Relaxed structures: Ca3LaGe2

Films of Ca3LaGe2 with (110) faces were cut to different thicknesses. Each has the bulk's composition, and bare surfaces. Indices refer to the conventional cell of the ordered crystal (Pmc21). The in-plane lattice was held at the bulk's, and all atoms relaxed.

Ca3LaGe2 (Pmc21), relaxed in PBEsol:
{"group": "Pmc2_1", "cell": {"a": 4.77, "b": 9.143, "c": 7.569}, "sites": [["Ca", "2a", 0, 0.0796, 0.9996], ["Ca", "2a", 0, 0.3162, 0.6277], ["Ca", "2b", 0.5, 0.1707, 0.3245], ["Ge", "2a", 0, 0.3638, 0.2271], ["Ge", "2b", 0.5, 0.1472, 0.732], ["La", "2b", 0.5, 0.4368, 0.9515]]}

The (110) surface of Ca3LaGe2 (Pmc21), 4.2 Å film, relaxed in r2SCAN:
12
Lattice="7.7303 0 0 0 10.3704 0 0 0 16.0762" pbc="T T F"
Ca 3.507 8.678 6.42
Ca 0.209 4.648 6.468
La 7.155 8.528 6.836
Ge 5.483 0.55 7.217
Ge 5.468 6.11 7.25
Ca 4.169 3.205 7.418
Ca 0.304 1.232 8.658
Ge 1.602 8.698 8.826
Ge 1.618 3.887 8.859
La 3.29 6.28 9.24
Ca 4.074 10.16 9.608
Ca 7.373 6.13 9.656

The (110) surface of Ca3LaGe2 (Pmc21), 4.2 Å film, relaxed in PBEsol:
12
Lattice="7.5655 0 0 0 10.3139 0 0 0 16.0762" pbc="T T F"
Ca 3.364 8.595 6.414
Ca 0.363 4.852 6.489
La 6.961 8.477 6.839
Ge 5.313 0.525 7.181
Ge 5.299 6.091 7.232
Ca 4.137 3.192 7.561
Ca 0.355 1.221 8.515
Ge 1.516 8.636 8.844
Ge 1.531 3.888 8.895
La 3.178 6.25 9.237
Ca 4.146 9.875 9.587
Ca 7.147 6.132 9.663

The (110) surface of Ca3LaGe2 (Pmc21), 8.5 Å film, relaxed in r2SCAN:
24
Lattice="7.7303 0 0 0 10.3704 0 0 0 20.3061" pbc="T T F"
Ca 0.835 5.136 6.276
Ca 2.737 9.695 6.439
Ge 5.495 0.216 6.866
Ge 5.745 5.492 6.862
Ca 4.152 3.002 7.172
La 7.046 8.162 7.599
Ca 0.01 1.624 8.244
La 3.582 6.758 8.431
Ge 1.796 4.369 9.014
Ge 1.694 9.59 9.42
Ca 6.445 4.618 9.598
Ca 4.715 10.131 9.609
Ca 2.58 2.038 10.708
Ca 0.85 6.896 10.697
Ge 5.559 7.437 10.886
Ge 5.662 2.287 11.292
La 7.447 10.268 11.875
Ca 3.876 5.032 12.062
La 3.181 8.865 12.707
Ca 0.287 3.654 13.134
Ge 1.879 1.164 13.444
Ge 1.629 6.44 13.44
Ca 6.602 7.331 13.867
Ca 4.7 1.52 14.03

The (110) surface of Ca3LaGe2 (Pmc21), 8.5 Å film, relaxed in PBEsol:
24
Lattice="7.5655 0 0 0 10.3139 0 0 0 20.3061" pbc="T T F"
Ca 0.864 5.008 6.371
Ca 2.607 9.735 6.483
Ge 5.407 0.142 6.834
Ge 5.605 5.434 6.866
Ca 4.051 2.927 7.302
La 6.91 8.049 7.671
Ca 7.539 1.615 8.295
La 3.51 6.797 8.433
Ge 1.8 4.396 9.134
Ge 1.653 9.522 9.454
Ca 6.283 4.62 9.595
Ca 4.647 10.07 9.574
Ca 2.5 1.999 10.711
Ca 0.864 6.864 10.732
Ge 5.435 7.411 10.852
Ge 5.582 2.223 11.172
La 7.293 10.136 11.873
Ca 3.756 5.005 12.011
La 3.127 8.884 12.635
Ca 0.268 3.692 13.004
Ge 1.822 1.186 13.44
Ge 1.624 6.478 13.472
Ca 6.39 7.198 13.823
Ca 4.647 1.611 13.935

The (110) surface of Ca3LaGe2 (Pmc21), 12.7 Å film, relaxed in r2SCAN:
36
Lattice="7.7303 0 0 0 10.3704 0 0 0 24.5359" pbc="T T F"
Ca 0.885 4.787 6.329
Ca 2.619 9.874 6.336
Ge 5.5 10.308 6.724
Ge 5.759 5.296 6.785
Ca 4.161 2.832 7.337
La 7.117 7.973 7.562
Ca 7.626 1.501 8.172
La 3.623 6.803 8.211
Ge 1.853 4.538 9.279
Ca 4.704 10.053 9.43
Ca 6.519 4.66 9.486
Ge 1.686 9.65 9.521
Ca 2.478 1.996 10.733
Ca 0.964 7.028 10.804
Ge 5.634 7.407 10.804
Ge 5.634 2.148 10.892
Ca 3.83 5.083 11.775
La 7.384 10.205 11.93
La 3.519 9.04 12.606
Ca 7.696 3.791 12.761
Ge 1.769 6.726 13.644
Ge 1.769 1.468 13.732
Ca 4.829 1.846 13.732
Ca 6.343 6.878 13.803
Ca 2.654 4.215 15.05
Ge 5.551 9.595 15.015
Ca 0.839 9.192 15.106
Ge 5.718 4.336 15.257
La 7.488 2.071 16.325
Ca 3.761 7.373 16.364
La 3.252 0.901 16.974
Ca 0.296 6.043 17.199
Ge 1.894 3.579 17.751
Ge 1.635 8.936 17.812
Ca 4.75 4.088 18.207
Ca 6.484 9.37 18.2

The (110) surface of Ca3LaGe2 (Pmc21), 12.7 Å film, relaxed in PBEsol:
36
Lattice="7.5655 0 0 0 10.3139 0 0 0 24.5359" pbc="T T F"
Ca 0.896 4.831 6.402
Ca 2.529 9.829 6.433
Ge 5.405 10.292 6.743
Ge 5.605 5.322 6.807
Ca 4.063 2.835 7.461
La 6.946 7.946 7.677
Ca 7.469 1.539 8.259
La 3.532 6.827 8.3
Ge 1.842 4.492 9.29
Ca 6.365 4.67 9.502
Ge 1.636 9.583 9.524
Ca 4.621 10.029 9.453
Ca 2.398 1.973 10.784
Ca 0.973 6.984 10.838
Ge 5.503 7.395 10.781
Ge 5.547 2.153 10.88
Ca 3.765 5.037 11.801
La 7.216 10.106 11.956
La 3.434 9.034 12.579
Ca 7.548 3.789 12.734
Ca 4.756 1.842 13.698
Ge 1.764 6.673 13.656
Ge 1.721 1.431 13.755
Ca 6.181 6.853 13.752
Ca 2.582 4.156 15.034
Ge 5.419 9.557 15.012
Ca 0.838 9.111 15.082
Ge 5.624 4.334 15.246
La 7.315 1.999 16.236
Ca 3.686 7.287 16.277
La 3.163 0.88 16.859
Ca 0.281 5.991 17.075
Ge 1.823 3.504 17.729
Ge 1.622 8.848 17.793
Ca 4.679 3.995 18.134
Ca 6.312 9.311 18.103
